Relaxed structures: K2SnAs2

A uniaxial stress strained K2SnAs2 along [010]. Positive strain is tensile. The atoms and the rest of the lattice relaxed, so that the only stress is the imposed one.

K2SnAs2 (Ibam), relaxed in HSE06 (VASP):
{"group": "Ibam", "cell": {"a": 7.311, "b": 13.475, "c": 6.948}, "sites": [["As", "8j", 0.1869, 0.1058, 0.5], ["K", "8j", 0.1561, 0.3561, 0.5], ["Sn", "4a", 0, 0, 0.25]]}

K2SnAs2 (Ibam), -1.6% uniaxial strain along [010], relaxed in HSE06 (VASP):
{"group": "Ibam", "cell": {"a": 7.388, "b": 13.26, "c": 6.948}, "sites": [["As", "8j", 0.1882, 0.1056, 0.5], ["K", "8j", 0.153, 0.3569, 0.5], ["Sn", "4a", 0, 0, 0.25]]}

K2SnAs2 (Ibam), -1.6% uniaxial strain along [010], relaxed in PBEsol (VASP):
{"group": "Ibam", "cell": {"a": 7.284, "b": 13.176, "c": 6.907}, "sites": [["As", "8j", 0.191, 0.1081, 0.5], ["K", "8j", 0.1555, 0.3577, 0.5], ["Sn", "4a", 0, 0, 0.25]]}

K2SnAs2 (Ibam), -1.6% uniaxial strain along [010], relaxed in r2SCAN (VASP):
{"group": "Ibam", "cell": {"a": 7.327, "b": 13.305, "c": 6.925}, "sites": [["As", "8j", 0.1898, 0.1069, 0.5], ["K", "8j", 0.1562, 0.3569, 0.5], ["Sn", "4a", 0, 0, 0.25]]}

K2SnAs2 (Ibam), -0.8% uniaxial strain along [010], relaxed in HSE06 (VASP):
{"group": "Ibam", "cell": {"a": 7.348, "b": 13.368, "c": 6.948}, "sites": [["As", "8j", 0.1875, 0.1058, 0.5], ["K", "8j", 0.1546, 0.3565, 0.5], ["Sn", "4a", 0, 0, 0.25]]}

K2SnAs2 (Ibam), -0.8% uniaxial strain along [010], relaxed in PBEsol (VASP):
{"group": "Ibam", "cell": {"a": 7.244, "b": 13.283, "c": 6.908}, "sites": [["As", "8j", 0.1903, 0.1081, 0.5], ["K", "8j", 0.1572, 0.3572, 0.5], ["Sn", "4a", 0, 0, 0.25]]}

K2SnAs2 (Ibam), -0.8% uniaxial strain along [010], relaxed in r2SCAN (VASP):
{"group": "Ibam", "cell": {"a": 7.289, "b": 13.414, "c": 6.926}, "sites": [["As", "8j", 0.189, 0.1069, 0.5], ["K", "8j", 0.1577, 0.3565, 0.5], ["Sn", "4a", 0, 0, 0.25]]}

K2SnAs2 (Ibam), +0.8% uniaxial strain along [010], relaxed in HSE06 (VASP):
{"group": "Ibam", "cell": {"a": 7.272, "b": 13.584, "c": 6.949}, "sites": [["As", "8j", 0.1862, 0.1058, 0.5], ["K", "8j", 0.1575, 0.3557, 0.5], ["Sn", "4a", 0, 0, 0.25]]}

K2SnAs2 (Ibam), +0.8% uniaxial strain along [010], relaxed in PBEsol (VASP):
{"group": "Ibam", "cell": {"a": 7.166, "b": 13.497, "c": 6.91}, "sites": [["As", "8j", 0.1883, 0.1085, 0.5], ["K", "8j", 0.1597, 0.3564, 0.5], ["Sn", "4a", 0, 0, 0.25]]}

K2SnAs2 (Ibam), +0.8% uniaxial strain along [010], relaxed in r2SCAN (VASP):
{"group": "Ibam", "cell": {"a": 7.219, "b": 13.63, "c": 6.926}, "sites": [["As", "8j", 0.1878, 0.1069, 0.5], ["K", "8j", 0.1605, 0.3556, 0.5], ["Sn", "4a", 0, 0, 0.25]]}

K2SnAs2 (Ibam), +1.6% uniaxial strain along [010], relaxed in HSE06 (VASP):
{"group": "Ibam", "cell": {"a": 7.236, "b": 13.692, "c": 6.949}, "sites": [["As", "8j", 0.1855, 0.1059, 0.5], ["K", "8j", 0.1588, 0.3553, 0.5], ["Sn", "4a", 0, 0, 0.25]]}

K2SnAs2 (Ibam), +1.6% uniaxial strain along [010], relaxed in PBEsol (VASP):
{"group": "Ibam", "cell": {"a": 7.13, "b": 13.605, "c": 6.91}, "sites": [["As", "8j", 0.1874, 0.1086, 0.5], ["K", "8j", 0.1609, 0.356, 0.5], ["Sn", "4a", 0, 0, 0.25]]}

K2SnAs2 (Ibam), +1.6% uniaxial strain along [010], relaxed in r2SCAN (VASP):
{"group": "Ibam", "cell": {"a": 7.185, "b": 13.738, "c": 6.926}, "sites": [["As", "8j", 0.1871, 0.1069, 0.5], ["K", "8j", 0.1617, 0.3551, 0.5], ["Sn", "4a", 0, 0, 0.25]]}

K2SnAs2 (Ibam), +1.6% uniaxial strain along [010], other dimensions held, relaxed in HSE06 (VASP):
{"group": "Ibam", "cell": {"a": 7.31, "b": 13.692, "c": 6.949}, "sites": [["As", "8j", 0.1853, 0.1054, 0.5], ["K", "8j", 0.1582, 0.3557, 0.5], ["Sn", "4a", 0, 0, 0.25]]}

K2SnAs2 (Ibam), +1.6% uniaxial strain along [010], other dimensions held, relaxed in PBEsol (VASP):
{"group": "Ibam", "cell": {"a": 7.205, "b": 13.605, "c": 6.909}, "sites": [["As", "8j", 0.1874, 0.108, 0.5], ["K", "8j", 0.1605, 0.3563, 0.5], ["Sn", "4a", 0, 0, 0.25]]}

K2SnAs2 (Ibam), +1.6% uniaxial strain along [010], other dimensions held, relaxed in r2SCAN (VASP):
{"group": "Ibam", "cell": {"a": 7.253, "b": 13.738, "c": 6.926}, "sites": [["As", "8j", 0.1867, 0.1065, 0.5], ["K", "8j", 0.1611, 0.3556, 0.5], ["Sn", "4a", 0, 0, 0.25]]}
